Relaxed structures: MgLa2Ge2

A uniaxial stress strained MgLa2Ge2 along [110]. Positive strain is tensile. Indices refer to the conventional cell of the ordered crystal (P4/mbm). The atoms and the rest of the lattice relaxed, so that the only stress is the imposed one.

MgLa2Ge2 (P4/mbm), -1% uniaxial strain along [110], relaxed in PBEsol (Quantum ESPRESSO):
{"group": "Cmmm", "cell": {"a": 10.535, "b": 10.636, "c": 4.469}, "sites": [["Ge", "4g", 0.1199, 0, 0], ["Ge", "4i", 0, 0.3802, 0], ["La", "4h", 0.1783, 0.5, 0.5], ["La", "4j", 0, 0.1784, 0.5], ["Mg", "4e", 0.25, 0.25, 0]]}

MgLa2Ge2 (P4/mbm), -2% uniaxial strain along [110], relaxed in PBEsol (Quantum ESPRESSO):
{"group": "Cmmm", "cell": {"a": 10.429, "b": 10.63, "c": 4.49}, "sites": [["Ge", "4g", 0.1204, 0, 0], ["Ge", "4i", 0, 0.38, 0], ["La", "4h", 0.1781, 0.5, 0.5], ["La", "4j", 0, 0.1783, 0.5], ["Mg", "4e", 0.25, 0.25, 0]]}

MgLa2Ge2 (P4/mbm), -3% uniaxial strain along [110], relaxed in PBEsol (Quantum ESPRESSO):
{"group": "Cmmm", "cell": {"a": 10.323, "b": 10.623, "c": 4.511}, "sites": [["Ge", "4g", 0.1209, 0, 0], ["Ge", "4i", 0, 0.3796, 0], ["La", "4h", 0.1778, 0.5, 0.5], ["La", "4j", 0, 0.1782, 0.5], ["Mg", "4e", 0.25, 0.25, 0]]}

MgLa2Ge2 (P4/mbm), -3% uniaxial strain along [110], other dimensions held, relaxed in PBEsol (Quantum ESPRESSO):
{"group": "Cmmm", "cell": {"a": 10.323, "b": 10.642, "c": 4.449}, "sites": [["Ge", "4g", 0.1207, 0, 0], ["Ge", "4i", 0, 0.3798, 0], ["La", "4h", 0.1779, 0.5, 0.5], ["La", "4j", 0, 0.1784, 0.5], ["Mg", "4e", 0.25, 0.25, 0]]}
